Relaxed structures: MgZrCo

Films of MgZrCo were cut with (001) or (110) faces. Each has the bulk's composition, and bare surfaces. Indices refer to the conventional cell of the ordered crystal (Cmcm). The in-plane lattice was held at the bulk's, and all atoms relaxed.

MgZrCo (Cmcm), relaxed in r2SCAN+rVV10 (our DFT code):
{"group": "Cmcm", "cell": {"a": 3.154, "b": 17.294, "c": 4.006}, "sites": [["Co", "4c", 0, 0.0498, 0.75], ["Mg", "4c", 0, 0.1998, 0.75], ["Zr", "4c", 0, 0.4222, 0.75]]}

MgZrCo (Cmcm), relaxed in vdW-DF-cx (SIESTA):
{"group": "Cmcm", "cell": {"a": 3.178, "b": 17.295, "c": 3.977}, "sites": [["Co", "4c", 0, 0.0492, 0.75], ["Mg", "4c", 0, 0.1998, 0.75], ["Zr", "4c", 0, 0.4223, 0.75]]}

The (001) surface of MgZrCo (Cmcm), 11.9 Å film, relaxed in r2SCAN (our DFT code):
18
Lattice="3.1642 0 0 -1.5821 8.6885 0 0 0 22.9126" pbc="T T F"
Mg 0 3.467 6.377
Co 0 0.79 6.492
Zr 0 7.482 6.584
Zr 1.582 1.392 8.427
Mg 1.582 5.232 8.418
Co 1.582 7.83 8.455
Co 0 0.862 10.438
Mg 0 3.468 10.449
Zr 0 7.35 10.462
Zr 1.582 1.338 12.451
Mg 1.582 5.221 12.464
Co 1.582 7.827 12.475
Co 0 0.858 14.458
Mg 0 3.457 14.494
Zr 0 7.296 14.486
Zr 1.582 1.207 16.329
Co 1.582 7.899 16.421
Mg 1.582 5.222 16.536

The (001) surface of MgZrCo (Cmcm), 11.9 Å film, relaxed in PBEsol (our DFT code):
18
Lattice="3.1633 0 0 -1.5816 8.6261 0 0 0 22.9126" pbc="T T F"
Mg 0 3.422 6.401
Co 0 0.781 6.554
Zr 0 7.44 6.627
Mg 1.582 5.193 8.437
Zr 1.582 1.387 8.466
Co 1.582 7.774 8.491
Co 0 0.849 10.449
Mg 0 3.444 10.461
Zr 0 7.294 10.473
Zr 1.582 1.332 12.439
Mg 1.582 5.182 12.452
Co 1.582 7.777 12.464
Co 0 0.852 14.421
Zr 0 7.239 14.446
Mg 0 3.433 14.476
Zr 1.582 1.186 16.286
Co 1.582 7.845 16.359
Mg 1.582 5.204 16.511

The (001) surface of MgZrCo (Cmcm), 11.9 Å film, relaxed in r2SCAN+rVV10 (our DFT code):
18
Lattice="3.1545 0 0 -1.5772 8.6511 0 0 0 22.9126" pbc="T T F"
Mg 0 3.46 6.362
Co 0 0.787 6.495
Zr 0 7.442 6.585
Zr 1.577 1.391 8.43
Mg 1.577 5.201 8.424
Co 1.577 7.796 8.459
Co 0 0.858 10.439
Mg 0 3.457 10.454
Zr 0 7.312 10.463
Zr 1.577 1.339 12.45
Mg 1.577 5.194 12.459
Co 1.577 7.794 12.474
Co 0 0.855 14.454
Mg 0 3.451 14.489
Zr 0 7.26 14.482
Zr 1.577 1.209 16.328
Co 1.577 7.864 16.418
Mg 1.577 5.191 16.551

The (001) surface of MgZrCo (Cmcm), 11.9 Å film, relaxed in vdW-DF-cx (SIESTA):
18
Lattice="3.1786 0 0 -1.5893 8.6488 0 0 0 22.9126" pbc="T T F"
Mg 0 3.461 6.376
Co 0 0.787 6.532
Zr 0 7.447 6.617
Mg 1.589 5.195 8.449
Zr 1.589 1.39 8.452
Co 1.589 7.797 8.484
Co 0 0.846 10.443
Mg 0 3.456 10.462
Zr 0 7.313 10.472
Zr 1.589 1.335 12.44
Mg 1.589 5.192 12.451
Co 1.589 7.803 12.469
Co 0 0.852 14.428
Mg 0 3.453 14.464
Zr 0 7.258 14.461
Zr 1.589 1.202 16.296
Co 1.589 7.862 16.38
Mg 1.589 5.188 16.536

The (110) surface of MgZrCo (Cmcm), 12.4 Å film, relaxed in r2SCAN (our DFT code):
24
Lattice="4.0114 0 0 0 8.8314 0 0 0 24.9642" pbc="T T F"
Zr 3.009 0.589 6.595
Mg 3.009 5.143 7.076
Co 3.009 7.554 7.922
Co 1.003 0.319 8.021
Mg 1.003 2.851 8.203
Zr 1.003 6.661 9.108
Zr 3.009 0.547 9.698
Mg 3.009 4.299 10.216
Co 3.009 6.867 10.759
Co 1.003 8.55 11.134
Mg 1.003 2.292 11.543
Zr 1.003 6.068 12.213
Zr 3.009 8.721 12.751
Mg 3.009 3.666 13.421
Co 3.009 6.239 13.83
Co 1.003 7.922 14.206
Mg 1.003 1.658 14.749
Zr 1.003 5.41 15.267
Zr 3.009 8.128 15.856
Mg 3.009 3.107 16.762
Co 3.009 5.638 16.943
Co 1.003 7.235 17.042
Mg 1.003 0.814 17.888
Zr 1.003 5.368 18.369

The (110) surface of MgZrCo (Cmcm), 12.4 Å film, relaxed in PBEsol (our DFT code):
24
Lattice="3.9652 0 0 0 8.7699 0 0 0 24.9642" pbc="T T F"
Zr 2.974 0.701 6.603
Mg 2.974 5.112 7.085
Co 2.974 7.554 7.884
Co 0.991 0.35 8.008
Mg 0.991 2.874 8.226
Zr 0.991 6.633 9.107
Zr 2.974 0.55 9.696
Mg 2.974 4.277 10.229
Co 2.974 6.833 10.749
Co 0.991 8.488 11.129
Mg 0.991 2.278 11.547
Zr 0.991 6.026 12.214
Zr 2.974 8.66 12.75
Mg 2.974 3.638 13.417
Co 2.974 6.198 13.835
Co 0.991 7.853 14.215
Mg 0.991 1.639 14.736
Zr 0.991 5.366 15.268
Zr 2.974 8.053 15.857
Mg 2.974 3.042 16.739
Co 2.974 5.566 16.957
Co 0.991 7.132 17.08
Mg 0.991 0.804 17.879
Zr 0.991 5.215 18.361

The (110) surface of MgZrCo (Cmcm), 12.4 Å film, relaxed in r2SCAN+rVV10 (our DFT code):
24
Lattice="4.0039 0 0 0 8.7937 0 0 0 24.9642" pbc="T T F"
Zr 3.003 0.578 6.605
Mg 3.003 5.114 7.064
Co 3.003 7.509 7.939
Co 1.001 0.308 8.034
Mg 1.001 2.839 8.204
Zr 1.001 6.619 9.116
Zr 3.003 0.548 9.703
Mg 3.003 4.272 10.215
Co 3.003 6.835 10.765
Co 1.001 8.51 11.135
Mg 1.001 2.286 11.545
Zr 1.001 6.035 12.215
Zr 3.003 8.691 12.749
Mg 3.003 3.646 13.419
Co 3.003 6.216 13.829
Co 1.001 7.891 14.199
Mg 1.001 1.66 14.749
Zr 1.001 5.384 15.261
Zr 3.003 8.107 15.848
Mg 3.003 3.093 16.761
Co 3.003 5.624 16.93
Co 1.001 7.217 17.025
Mg 1.001 0.819 17.901
Zr 1.001 5.354 18.36

The (110) surface of MgZrCo (Cmcm), 12.4 Å film, relaxed in vdW-DF-cx (SIESTA):
24
Lattice="3.9766 0 0 0 8.7936 0 0 0 24.9642" pbc="T T F"
Zr 2.982 0.667 6.57
Mg 2.982 5.12 7.036
Co 2.982 7.548 7.888
Co 0.994 0.335 7.988
Mg 0.994 2.877 8.208
Zr 0.994 6.634 9.1
Zr 2.982 0.556 9.678
Mg 2.982 4.271 10.224
Co 2.982 6.845 10.744
Co 0.994 8.501 11.113
Mg 0.994 2.285 11.544
Zr 0.994 6.039 12.219
Zr 2.982 8.687 12.745
Mg 2.982 3.647 13.42
Co 2.982 6.225 13.851
Co 0.994 7.881 14.22
Mg 0.994 1.661 14.74
Zr 0.994 5.376 15.286
Zr 2.982 8.091 15.864
Mg 2.982 3.055 16.756
Co 2.982 5.597 16.976
Co 0.994 7.178 17.076
Mg 0.994 0.812 17.929
Zr 0.994 5.265 18.394
